Cs2Rb2KCuAs2 (R-3m)

This crystal was built from Cs2Rb2KCuSb2 (R-3m) by replacing Sb by As.

How was it computed?
We optimised the atoms and lattice with plane-wave HSE06 in VASP, keeping the symmetry. We then ran r2SCAN+D4 (VASP) on the result. For comparison we relaxed it with r2SCAN (VASP) and the machine-learned potential MACE-MPA-0.

Computing times, on virtual CPUs of a shared Intel Xeon server
Method | k-points | One run
HSE06 (VASP) | 3×3×3 | not given
r2SCAN (VASP) | 5×5×5 | not given
r2SCAN+D4 (VASP) | 5×5×5 | not given
TASK (GPAW) | 5×5×5 | 16 min on 2 CPUs
MACE-MPA-0 | n/a | under 1 s on 1 CPU
One run is the wall time to compute the 8-atom cell from scratch, at fixed geometry with those k-points, plus any analysis of its bands, orbitals and charges, which differs between methods. Semilocal runs correct the energies, forces and stresses of HSE06 (VASP) for a coarse k-mesh, and a single run's time leaves them out.

The HSE06 k-mesh is coarse, which can put its gap about 0.05 eV off.

Where are the atoms?
The crystal is trigonal (R-3m). Its primitive cell in extended XYZ format, in Å:
8
Lattice="0 3.0449 -5.2739 0 -6.0898 0 -9.1106 0 3.5159" pbc="T T T"
K 0 0 0
Cu -4.555 -3.045 1.758
Rb -7.803 0 0
Rb -1.307 -3.045 -1.758
As -2.197 0 -3.516
As -6.914 -3.045 1.758
Cs -3.763 0 0
Cs -5.348 -3.045 -1.758

What is known of its stability?
At 0 K, MACE-MPA-0 finds it unstable, with imaginary vibration in a supercell of 32 atoms (down to 31i cm⁻¹).

What does the calculation predict?
Property | HSE06 | r2SCAN | MACE-MPA-0 | r2SCAN+D4
Band gap (eV) | 1.16 | 0.97 | n/a | 0.91
Formation energy (eV/atom) | −0.336 | −0.416 | −0.265 | n/a
Volume per atom (Å³) | 36.58 | 35.97 | 37.19 | n/a
Bulk modulus (GPa) | n/a | n/a | 13 | n/a
Harmonic-mean electron mass (m_e) | 0.205 | 0.228 | n/a | n/a
Harmonic-mean hole mass (m_e) | 1.54 | 1.65 | n/a | n/a

In HSE06 the gap is indirect. TASK in the program GPAW disagrees on the band gap, giving 2.29 eV. Local-orbital LDA in the program SIESTA disagrees on the band gap, giving 0.25 eV.